Trigonal CuCd2ZnO4 from first principles

CuCd2ZnO4 was modelled from MgCd2ZnO4 (P3m1; itself made from ZnO by substitution) by replacing Mg by Cu.

Method
The geometry is from PBEsol (420 eV cutoff) under symmetry constraints. Values from the machine-learned potential MACE-MPA-0 follow a separate relaxation.

Computing times, on virtual CPUs of a shared Intel Xeon (Granite Rapids) server
Method | k-points | One run
PBEsol | 14×14×4 | 3.2 min on 2 CPUs
MACE-MPA-0 | n/a | under 1 s on 1 CPU
One run is the wall time to compute the 8-atom cell from scratch, at fixed geometry with those k-points, plus any analysis of its bands, orbitals and charges, which differs between methods.

The density of states is a broadened average over interpolated bands, and can be 20% or more from the value at the Fermi level itself. PBEsol often misses the gap of magnetic compounds like this one. The spins were started parallel, and another order may lie lower.

Structure
The crystal is trigonal (P3m1). Its primitive cell in extended XYZ format, in Å:
8
Lattice="3.3544 0 0 -1.6772 2.905 0 0 0 11.1782" pbc="T T T"
O 0 0 4.947
O 1.677 0.968 2.404
O 0 0 10.44
O 1.677 0.968 7.357
Cu 1.677 0.968 5.428
Zn 0 0 2.976
Cd 1.677 0.968 0.204
Cd 0 0 8.281

Stability
At 0 K, MACE-MPA-0 finds no imaginary vibration in a supercell of 32 atoms.

Properties
Property | PBEsol | MACE-MPA-0
Formation energy (eV/atom) | −0.903 | −1.031
Spin moment per atom (μB) | 0.07 | n/a
Volume per atom (Å³) | 13.62 | 14.40
Bulk modulus (GPa) | n/a | 105
Density of states at E_F (states/eV per atom) | 0.47 | n/a

It has no band gap in PBEsol, and the states at the Fermi level are mainly Cu d and O p.